Relaxed structures: BaIr2P2

The amount of As in BaIr2P2 was varied, by putting it in place of one P atom in cells of 25 and 10 atoms. In each cell the atoms and the lattice relaxed.

As substituting for P in BaIr2P2 (I4/mmm), 10% As, relaxed in PBEsol (VASP):
{"group": "I4", "cell": {"a": 8.832, "c": 12.535}, "sites": [["As", "2a", 0, 0, 0.0332], ["Ba", "2a", 0, 0, 0.4007], ["Ba", "8c", 0.1029, 0.3048, 0.8984], ["Ir", "4b", 0, 0.5, 0.1499], ["Ir", "8c", 0.0989, 0.8002, 0.6498], ["Ir", "8c", 0.1006, 0.7993, 0.1535], ["P", "2a", 0, 0, 0.7537], ["P", "8c", 0.1005, 0.301, 0.2531], ["P", "8c", 0.1018, 0.3005, 0.5484]]}

As substituting for P in BaIr2P2 (I4/mmm), 10% As, relaxed in r2SCAN (VASP):
{"group": "I4", "cell": {"a": 8.882, "c": 12.771}, "sites": [["As", "2a", 0, 0, 0.0356], ["Ba", "2a", 0, 0, 0.4007], ["Ba", "8c", 0.1033, 0.3051, 0.8984], ["Ir", "4b", 0, 0.5, 0.15], ["Ir", "8c", 0.099, 0.8001, 0.6498], ["Ir", "8c", 0.1007, 0.7992, 0.1535], ["P", "2a", 0, 0, 0.7509], ["P", "8c", 0.1003, 0.3008, 0.2506], ["P", "8c", 0.1017, 0.3005, 0.551]]}

As substituting for P in BaIr2P2 (I4/mmm), 25% As, relaxed in PBEsol (VASP):
10
Lattice="-3.9634 3.9634 0 -3.9668 -3.9668 0 1.9834 1.9834 6.3028" pbc="T T T"
As -1.982 1.982 1.67
P -1.983 -1.983 1.955
Ir -1.976 0.006 3.196
Ir -3.957 1.987 3.196
Ir -0.006 1.976 3.196
Ir -1.987 3.957 3.196
P -3.965 -0.002 4.428
P 0 0 4.472
Ba -1.983 -1.983 6.207
Ba -1.982 1.982 6.302

As substituting for P in BaIr2P2 (I4/mmm), 25% As, relaxed in r2SCAN (VASP):
10
Lattice="-3.9861 3.9861 0 -3.9893 -3.9893 0 1.9947 1.9947 6.4277" pbc="T T T"
Ba -3.988 -0.002 0.005
As -1.993 1.993 1.723
P -1.995 -1.995 2.044
Ir -1.986 0.01 3.261
Ir -3.976 2 3.261
Ir -0.01 1.986 3.261
Ir -2 3.976 3.261
P -3.988 -0.002 4.476
P 0 0 4.532
Ba -1.995 -1.995 6.313
